Computed properties of BiTeSeCl4 (P-1)

This crystal was modelled from BiTe2Br4 (P-1) by replacing Br by Cl, then replacing 50% of the Te by Se in an ordered pattern.

The geometry is from HSE06+D3 (VASP, 450 eV cutoff) under symmetry constraints. Single-point runs followed with G0W0@r2SCAN (VASP). Values from r2SCAN+D3(BJ) (VASP) follow a separate relaxation.

Computing times, on virtual CPUs of a shared Intel Xeon server
Method | k-points | One run
HSE06+D3 (VASP) | 2×2×2 | not given
r2SCAN+D3(BJ) (VASP) | 4×4×3 | not given
GLLB-SC (GPAW) | 4×4×3 | 5.3 min on 2 CPUs
TASK (GPAW) | 4×4×3 | 5.7 min on 6 CPUs
M06-HF (VASP) | 2×2×2 | not given
G0W0@r2SCAN (VASP) | 2×2×2 | not given
evGW0@PBEsol (VASP) | 2×2×2 | not given
One run is the wall time to compute the 14-atom cell from scratch, at fixed geometry with those k-points, plus any analysis of its bands, orbitals and charges, which differs between methods. Semilocal runs correct the energies, forces and stresses of HSE06+D3 (VASP) for a coarse k-mesh, and a single run's time leaves them out.

The G0W0@r2SCAN gap is rough, as its basis and k-mesh aren't fully converged. Spin-orbit coupling is left out of the properties listed below, though the crystal holds Bi and Te. HSE06+D3 (VASP): In tests on layered crystals, this functional mostly had a layer's own lattice within 1%, but put the layers 2 to 3% too far apart. The HSE06+D3 k-mesh is coarse, which can put its gap about 0.1 eV off.

Band gap (eV): HSE06+D3 gives 1.82, G0W0@r2SCAN gives 2.66, r2SCAN+D3(BJ) gives 1.36
Formation energy (eV/atom): r2SCAN+D3(BJ) gives −0.807
Volume per atom (Å³): HSE06+D3 gives 32.87, r2SCAN+D3(BJ) gives 31.29

In HSE06+D3 the valence edge is mainly Te p and Cl p; the conduction edge is mainly Te p and Se p. The self-consistent evGW0@PBEsol in the program VASP gives a band gap of 2.65 eV. M06-HF typically makes a semiconductor's gap 4.5 eV too wide. The hybrid M06-HF in the program VASP disagrees on the band gap, giving 5.78 eV.

Its HSE06+D3 energy of mixing from BiTe2Cl4 and BiSe2Cl4 in the P-1 structure is −22 meV/atom.

Triclinic, P-1 (No. 2), with a = 7.248 Å, b = 7.456 Å, c = 8.779 Å, α = 95.6°, β = 99.2°, γ = 98.0°
Cl 2i (0.034, 0.103, 0.265), 2i (0.087, 0.409, 0.679), 2i (0.302, 0.492, 0.122), 2i (0.528, 0.258, 0.473)
Te 2i (0.710, 0.166, 0.035)
Se 2i (0.398, 0.117, 0.857)
Bi 2i (0.221, 0.427, 0.391)